Ag2HfMoO6 (R-3)

Ag2HfMoO6 was built from Li2HfMoO6 (R3; itself made from LiNbO3 by substitution) by replacing Li by Ag.

How was it computed?
Structure relaxed by PBEsol in the program VASP. Also run on that structure: the hybrid HSE06@PBE (GPAW) and r2SCAN (Quantum ESPRESSO). Relaxed separately: the machine-learned potential PET-OMAD-S.

Computing times, on virtual CPUs of a shared server
Method | k-points | One run
PBEsol (VASP) | 6×6×6 | not given
r2SCAN (Quantum ESPRESSO) | 6×6×6 | 9.4 min on 8 CPUs
HSE06@PBE (GPAW) | 3×3×3 | not given
PET-OMAD-S | n/a | under 1 s on 1 CPU
One run is the wall time to compute the 10-atom cell from scratch, at fixed geometry with those k-points, plus any analysis of its bands, orbitals and charges, which differs between methods.

The HSE06@PBE k-mesh misses a band edge, which was reached by a step of 0.22 eV along the PBEsol bands. In PBEsol, the valence edge lies off the points of symmetry and was only roughly located, which at times puts the hole mass 10% or more off.

Where are the atoms?
The crystal is trigonal, R-3 (No. 148, hexagonal axes), with a = 5.463 Å, c = 13.874 Å. Its sites are Ag 6c (0, 0, 0.2464); O 18f (0.2364, 0.3198, 0.0803); Mo 3a (0, 0, 0); Hf 3b (0, 0, 1/2). Hf has 6 O at 2.07 Å; Ag has 3 O at 2.32 Å; Mo has 6 O at 1.92 Å.

What is known of its stability?
At 0 K, PET-OMAD-S finds a vibration that is very soft or unstable.

What does the calculation predict?
Property | Method and value
Band gap (eV) | PBEsol gives 0.88, HSE06@PBE gives 2.74, r2SCAN gives 1.18
Formation energy (eV/atom) | PBEsol gives −1.861
Volume per atom (Å³) | PBEsol gives 11.95, PET-OMAD-S gives 11.95
Bulk modulus (GPa) | PET-OMAD-S gives 182
Harmonic-mean electron mass (m_e) | PBEsol gives 0.467
Harmonic-mean hole mass (m_e) | PBEsol gives 1.66

In PBEsol the gap is indirect; the valence edge is mainly Ag d and O p; the conduction edge is mainly Mo d.